Relaxed structures: TaNb2VO10

Biaxial strain was applied to TaNb2VO10 in the (001) plane. Positive strain is tensile. The atoms and the rest of the lattice relaxed, so that the only stress is the imposed one.

TaNb2VO10 (P-4), -1.2% biaxial strain in the (001) plane, relaxed in PBEsol (Quantum ESPRESSO):
{"group": "P-4", "cell": {"a": 6.755, "c": 4.078}, "sites": [["Nb", "2g", 0, 0.5, 0.8172], ["O", "2g", 0, 0.5, 0.2528], ["O", "4h", 0.048, 0.7837, 0.7582], ["O", "4h", 0.2911, 0.4615, 0.7308], ["Ta", "1b", 0, 0, 0.5], ["V", "1d", 0.5, 0.5, 0.5]]}

TaNb2VO10 (P-4), -2.4% biaxial strain in the (001) plane, relaxed in PBEsol (Quantum ESPRESSO):
{"group": "P-4", "cell": {"a": 6.673, "c": 4.106}, "sites": [["Nb", "2g", 0, 0.5, 0.8229], ["O", "2g", 0, 0.5, 0.2546], ["O", "4h", 0.0589, 0.7846, 0.7584], ["O", "4h", 0.2919, 0.4516, 0.7316], ["Ta", "1b", 0, 0, 0.5], ["V", "1d", 0.5, 0.5, 0.5]]}

TaNb2VO10 (P-4), -3.6% biaxial strain in the (001) plane, relaxed in PBEsol (Quantum ESPRESSO):
{"group": "P-4", "cell": {"a": 6.591, "c": 4.141}, "sites": [["Nb", "2g", 0, 0.5, 0.829], ["O", "2g", 0, 0.5, 0.2561], ["O", "4h", 0.0678, 0.7854, 0.7587], ["O", "4h", 0.2927, 0.4433, 0.7321], ["Ta", "1b", 0, 0, 0.5], ["V", "1d", 0.5, 0.5, 0.5]]}

TaNb2VO10 (P-4), -3.6% biaxial strain in the (001) plane, other dimensions held, relaxed in PBEsol (Quantum ESPRESSO):
{"group": "P-4", "cell": {"a": 6.591, "c": 4.054}, "sites": [["Nb", "2g", 0, 0.5, 0.8265], ["O", "2g", 0, 0.5, 0.2645], ["O", "4h", 0.071, 0.7856, 0.7622], ["O", "4h", 0.2929, 0.4405, 0.7355], ["Ta", "1b", 0, 0, 0.5], ["V", "1d", 0.5, 0.5, 0.5]]}
